Tetragonal RuRh2Pt from first principles

The starting structure is a calculated one from the Alexandria database (agm003186666).

How was it computed?
The geometry is from r2SCAN (our DFT code, 500 eV cutoff) under symmetry constraints. Values from PBEsol (our DFT code) follow a separate relaxation.

Computing times, on virtual CPUs of a shared AMD EPYC server
Method | k-points | One run
r2SCAN (our DFT code) | 15×15×5 | 38 s on 1 CPU
PBEsol (our DFT code) | 15×15×5 | 33 s on 1 CPU
SCAN (VASP) | 15×15×5 | not given
mBEEF (VASP) | 15×15×5 | not given
HSE06 (our DFT code) | 12×12×4 | 55 s on 4 CPUs
HSE12s (our DFT code) | 12×12×4 | 68 s on 4 CPUs
PBEsol+DMFT (w2dynamics) | 22×22×8 | not given
One run is the wall time to compute the 4-atom cell from scratch, at fixed geometry with those k-points, plus any analysis of its bands, orbitals and charges, which differs between methods. DMFT's k-points and times are for primitive cells, which can have fewer atoms, and one run covers its bands and all the iterations of its loop.

The plasma energy is the unscreened one, from the bands' slopes on the Fermi surface, which was sampled on a fine grid of its own, and not on the k-mesh. It is not the plasmon's energy, which is shifted by transitions between bands. Among metals that have been measured, Drude fits to optical data mostly come within 10% of such values for simple and noble metals. They are up to about 40% lower for transition metals and their compounds, and lower still for strongly correlated ones. The mean over directions is a root mean square. Spin-orbit coupling can matter with Pt: in tests on metals with 5d elements, it lowered the plasma energy by 5% typically and 17% at most. The resistivity is only the part that phonons cause in a perfect, ordered crystal, by the Boltzmann equation with harmonic phonons and no thermal expansion. In tests, half of 74 compounds measured 1.1 to 2 times r2SCAN's value, or 1.2 to 2.1 times PBEsol's, in part from their defects. A quarter measured more, carbides often several times as much, and a few about a third less than was computed. Spin-orbit coupling is left out, and can matter with Pt: in tests with Ta, W, Re, Ir and Pt, leaving it out put the resistivity 4 to 36% low. The mean over directions is the inverse of the mean conductivity, and is near a polycrystal's value.

Where are the atoms?
Tetragonal, P4/mmm (No. 123), with a = 2.695 Å, c = 7.732 Å
Ru 1a (0, 0, 0)
Rh 2h (1/2, 1/2, 0.238)
Pt 1b (0, 0, 1/2)

What does the calculation predict?
Property | Method and value
Formation energy (eV/atom) | r2SCAN gives −0.042, PBEsol gives −0.038
Volume per atom (Å³) | r2SCAN gives 14.04, PBEsol gives 13.82
Resistivity from phonons at 300 K (mean over directions), in μΩ cm | r2SCAN gives 8.42, PBEsol gives 7.55
Drude plasma energy (mean over directions), in eV | r2SCAN gives 7.76, PBEsol gives 7.74

It has no band gap in r2SCAN, and the states at the Fermi level are mainly Rh d and Ru d. It has none in HSE06 or HSE12s either. Dynamical mean-field theory (PBEsol+DMFT in w2dynamics; U = 4.5 eV and J = 0.67 eV on Rh d; U = 4.7 eV and J = 0.62 eV on Ru d) describes the paramagnet at 600 K. Such results depend on U and J. The paramagnet is a Fermi liquid. It has a mass enhancement of 1.2 and no large unscreened d moment.

What is known of its stability?
At 0 K, r2SCAN finds no imaginary vibration in a supercell of 200 atoms.